C16H24Br4CuN2 (C2)

C16H24Br4CuN2 was derived from C16H24Cl4CuN2 (C2) by replacing Cl by Br.

How was it computed?
VASP relaxed the cell in HSE06+D3, with PBE PAW potentials (H, C, N, Cu, Br), a 520 eV cutoff, Gaussian smearing of 0.02 eV, 25% exact exchange screened at 0.2 1/Å, and energies, forces and stresses corrected to twice the k-points along each axis by r2SCAN's change. A copy was also relaxed with r2SCAN+D3(BJ) (our DFT code).

Computing times, on virtual CPUs of a shared AMD EPYC server
Method | k-points | One run
HSE06+D3 (VASP) | 3×3×2 | not given
r2SCAN+D3(BJ) (our DFT code) | 4×4×2 | 3.2 min on 4 CPUs
r2SCAN (our DFT code) | 4×4×2 | 2 min on 2 CPUs
TPSSh (VASP) | 2×2×1 | not given
PBEsol+DMFT (w2dynamics) | 6×6×2 | not given
One run is the wall time to compute the 47-atom cell from scratch, at fixed geometry with those k-points, plus any analysis of its bands, orbitals and charges, which differs between methods. Semilocal runs correct the energies, forces and stresses of HSE06+D3 (VASP) for a coarse k-mesh, and a single run's time leaves them out. DMFT's k-points and times are for primitive cells, which can have fewer atoms, and one run covers its bands and all the iterations of its loop.

The formation energy's elemental references include the Br2 molecule and diamond-cubic C. HSE06+D3 (VASP): In tests on layered crystals, this functional mostly had a layer's own lattice within 1%, but put the layers 2 to 3% too far apart. The HSE06+D3 k-mesh is coarse, which can put its gap about 0.05 eV off. The spins were started parallel, and another order may lie lower. A review of the runs doubts the band gap from PBEsol+DMFT (w2dynamics), as the run may have ended in a false, metastable or unconverged electronic or spin state.

Where are the atoms?
Monoclinic, C2 (No. 5), with a = 10.356 Å, b = 7.397 Å, c = 13.981 Å, β = 95.0°
H 4c (0.1175, 0.937, 0.0991), 4c (0.2611, 0.018, 0.1395), 4c (0.1298, 0.151, 0.1310), 4c (0.0308, 0.977, 0.2475), 4c (0.1363, 0.686, 0.2271), 4c (0.3271, 0.256, 0.6526), 4c (0.2095, 0.277, 0.7357), 4c (0.3909, 0.069, 0.2963), 4c (0.4742, 0.308, 0.4067), 4c (0.0025, 0.208, 0.3515), 4c (0.0875, 0.450, 0.4614), 4c (0.1772, 0.002, 0.5112)
C 4c (0.1363, 0.976, 0.2488), 4c (0.1904, 0.121, 0.3169), 4c (0.1871, 0.787, 0.2730), 4c (0.3234, 0.150, 0.3331), 4c (0.3706, 0.286, 0.3949), 4c (0.1062, 0.230, 0.3639), 4c (0.1537, 0.365, 0.4258), 4c (0.2861, 0.395, 0.4412)
N 4c (0.1637, 0.023, 0.1488)
Br 4c (0.3702, 0.334, 0.0713), 4c (0.0190, 0.395, 0.8736)
Cu 2a (0, 0.610, 0)

What does the calculation predict?
Band gap (eV): HSE06+D3 gives 2.30, r2SCAN+D3(BJ) gives 0.99
Formation energy (eV/atom): r2SCAN+D3(BJ) gives −0.242
Spin moment per atom (μB): HSE06+D3 gives 0.02, r2SCAN+D3(BJ) gives 0.02
Volume per atom (Å³): HSE06+D3 gives 11.35, r2SCAN+D3(BJ) gives 11.10

In HSE06+D3 the valence edge is mainly Br p. Dynamical mean-field theory (PBEsol+DMFT in w2dynamics; U = 9.4 eV and J = 0.98 eV on Cu d; a static U of 3 eV on Br p and 6 eV on N p) describes the paramagnet at 600 K. Such results depend on U and J, and some true Mott insulators stay metals. The paramagnet is a Fermi liquid. It has a mass enhancement of 1.0 and no large unscreened d moment.

What is known of its stability?
At 0 K, rVV10 in our DFT code finds no imaginary vibration at the zone centre.